Relaxed structures: MgCd3Zn2O6

In MgCd3Zn2O6, every O atom was replaced by S or Se. Each began in the structure of MgCd3Zn2O6, and the atoms and the lattice relaxed within its symmetry.

MgCd3Zn2O6 (P3m1), relaxed in r2SCAN:
{"group": "P3m1", "cell": {"a": 3.395, "c": 16.775}, "sites": [["Cd", "1b", "1/3", "2/3", 0.0145], ["Cd", "1c", "2/3", "1/3", 0.4971], ["Cd", "1c", "2/3", "1/3", 0.8304], ["Mg", "1b", "1/3", "2/3", 0.3269], ["O", "1b", "1/3", "2/3", 0.1461], ["O", "1b", "1/3", "2/3", 0.443], ["O", "1b", "1/3", "2/3", 0.7773], ["O", "1c", "2/3", "1/3", 0.2952], ["O", "1c", "2/3", "1/3", 0.6286], ["O", "1c", "2/3", "1/3", 0.9606], ["Zn", "1b", "1/3", "2/3", 0.6616], ["Zn", "1c", "2/3", "1/3", 0.1791]]}

MgCd3Zn2O6 (P3m1), relaxed in PBEsol:
{"group": "P3m1", "cell": {"a": 3.389, "c": 16.734}, "sites": [["Cd", "1b", "1/3", "2/3", 0.0143], ["Cd", "1c", "2/3", "1/3", 0.4975], ["Cd", "1c", "2/3", "1/3", 0.8307], ["Mg", "1b", "1/3", "2/3", 0.3267], ["O", "1b", "1/3", "2/3", 0.1457], ["O", "1b", "1/3", "2/3", 0.4436], ["O", "1b", "1/3", "2/3", 0.7776], ["O", "1c", "2/3", "1/3", 0.2949], ["O", "1c", "2/3", "1/3", 0.6288], ["O", "1c", "2/3", "1/3", 0.9605], ["Zn", "1b", "1/3", "2/3", 0.6617], ["Zn", "1c", "2/3", "1/3", 0.1786]]}

MgCd3Zn2O6 (P3m1), relaxed in r2SCAN+rVV10:
{"group": "P3m1", "cell": {"a": 3.379, "c": 16.753}, "sites": [["Cd", "1b", "1/3", "2/3", 0.0148], ["Cd", "1c", "2/3", "1/3", 0.4975], ["Cd", "1c", "2/3", "1/3", 0.8307], ["Mg", "1b", "1/3", "2/3", 0.327], ["O", "1b", "1/3", "2/3", 0.146], ["O", "1b", "1/3", "2/3", 0.4429], ["O", "1b", "1/3", "2/3", 0.7771], ["O", "1c", "2/3", "1/3", 0.295], ["O", "1c", "2/3", "1/3", 0.6286], ["O", "1c", "2/3", "1/3", 0.9604], ["Zn", "1b", "1/3", "2/3", 0.6616], ["Zn", "1c", "2/3", "1/3", 0.1791]]}

MgCd3Zn2S6 (P3m1), relaxed in r2SCAN:
{"group": "P3m1", "cell": {"a": 4.006, "c": 19.812}, "sites": [["Cd", "1b", "1/3", "2/3", 0.0085], ["Cd", "1c", "2/3", "1/3", 0.5024], ["Cd", "1c", "2/3", "1/3", 0.8315], ["Mg", "1b", "1/3", "2/3", 0.3293], ["S", "1b", "1/3", "2/3", 0.1367], ["S", "1b", "1/3", "2/3", 0.4527], ["S", "1b", "1/3", "2/3", 0.7828], ["S", "1c", "2/3", "1/3", 0.2897], ["S", "1c", "2/3", "1/3", 0.6305], ["S", "1c", "2/3", "1/3", 0.9592], ["Zn", "1b", "1/3", "2/3", 0.6652], ["Zn", "1c", "2/3", "1/3", 0.172]]}

MgCd3Zn2S6 (P3m1), relaxed in PBEsol:
{"group": "P3m1", "cell": {"a": 3.979, "c": 19.664}, "sites": [["Cd", "1b", "1/3", "2/3", 0.0081], ["Cd", "1c", "2/3", "1/3", 0.503], ["Cd", "1c", "2/3", "1/3", 0.8317], ["Mg", "1b", "1/3", "2/3", 0.3295], ["S", "1b", "1/3", "2/3", 0.1361], ["S", "1b", "1/3", "2/3", 0.4537], ["S", "1b", "1/3", "2/3", 0.7833], ["S", "1c", "2/3", "1/3", 0.2889], ["S", "1c", "2/3", "1/3", 0.6309], ["S", "1c", "2/3", "1/3", 0.9591], ["Zn", "1b", "1/3", "2/3", 0.6653], ["Zn", "1c", "2/3", "1/3", 0.171]]}

MgCd3Zn2Se6 (P3m1), relaxed in PBEsol:
{"group": "P3m1", "cell": {"a": 4.166, "c": 20.616}, "sites": [["Cd", "1b", "1/3", "2/3", 0.0073], ["Cd", "1c", "2/3", "1/3", 0.5034], ["Cd", "1c", "2/3", "1/3", 0.8319], ["Mg", "1b", "1/3", "2/3", 0.33], ["Se", "1b", "1/3", "2/3", 0.1349], ["Se", "1b", "1/3", "2/3", 0.4547], ["Se", "1b", "1/3", "2/3", 0.7841], ["Se", "1c", "2/3", "1/3", 0.2886], ["Se", "1c", "2/3", "1/3", 0.6309], ["Se", "1c", "2/3", "1/3", 0.959], ["Zn", "1b", "1/3", "2/3", 0.6656], ["Zn", "1c", "2/3", "1/3", 0.1701]]}

MgCd3Zn2Se6 (P3m1), relaxed in r2SCAN+rVV10:
{"group": "P3m1", "cell": {"a": 4.171, "c": 20.689}, "sites": [["Cd", "1b", "1/3", "2/3", 0.0079], ["Cd", "1c", "2/3", "1/3", 0.5032], ["Cd", "1c", "2/3", "1/3", 0.832], ["Mg", "1b", "1/3", "2/3", 0.3299], ["Se", "1b", "1/3", "2/3", 0.1354], ["Se", "1b", "1/3", "2/3", 0.4537], ["Se", "1b", "1/3", "2/3", 0.7835], ["Se", "1c", "2/3", "1/3", 0.2891], ["Se", "1c", "2/3", "1/3", 0.6306], ["Se", "1c", "2/3", "1/3", 0.959], ["Zn", "1b", "1/3", "2/3", 0.6654], ["Zn", "1c", "2/3", "1/3", 0.1709]]}
